CoLaScO4 (I4mm)

CoLaScO4 was modelled from MgLaScO4 (I4mm; itself made from MgLa2O4 by substitution) by replacing Mg by Co.

The geometry is from PBEsol (VASP, 520 eV cutoff) under symmetry constraints. Values from the machine-learned potential CHGNet 0.3.0 follow a separate relaxation.

Computing times, on virtual CPUs of a shared server
Method | k-points | One run
PBEsol (VASP) | 10×10×10 | 2.7 min on 8 CPUs
CHGNet 0.3.0 | n/a | under 1 s on 1 CPU
One run is the wall time to compute the 7-atom cell from scratch, at fixed geometry with those k-points, plus any analysis of its bands, orbitals and charges, which differs between methods.

A machine-learned potential finds that this structure, once disturbed, distorts and gains at least 210 meV per atom. PBEsol often misses the gap of magnetic compounds like this one. The density of states is a broadened average over interpolated bands, and can be 20% or more from the value at the Fermi level itself. The spins were started parallel, and another order may lie lower.

data_CoLaScO4
_symmetry_space_group_name_H-M 'I4mm'
_symmetry_Int_Tables_number 107
_cell_length_a 3.683
_cell_length_b 3.683
_cell_length_c 11.763
_cell_angle_alpha 90
_cell_angle_beta 90
_cell_angle_gamma 90
loop_
_atom_site_label
_atom_site_fract_x
_atom_site_fract_y
_atom_site_fract_z
O1 0 0.5 0.4828
O2 0 0 0.193
O3 0 0 0.8287
Co1 0 0 0.0029
Sc1 0 0 0.3677
La1 0 0 0.6422

Property | Method and value
Formation energy (eV/atom) | PBEsol gives −2.567
Spin moment per atom (μB) | PBEsol gives 0.14
Volume per atom (Å³) | PBEsol gives 11.40, CHGNet 0.3.0 gives 12.52
Density of states at E_F (states/eV per atom) | PBEsol gives 0.23

It has no band gap in PBEsol, and the states at the Fermi level are mainly Co d.

At 0 K, CHGNet 0.3.0 finds it unstable, with imaginary vibration at the zone centre (down to 217i cm⁻¹).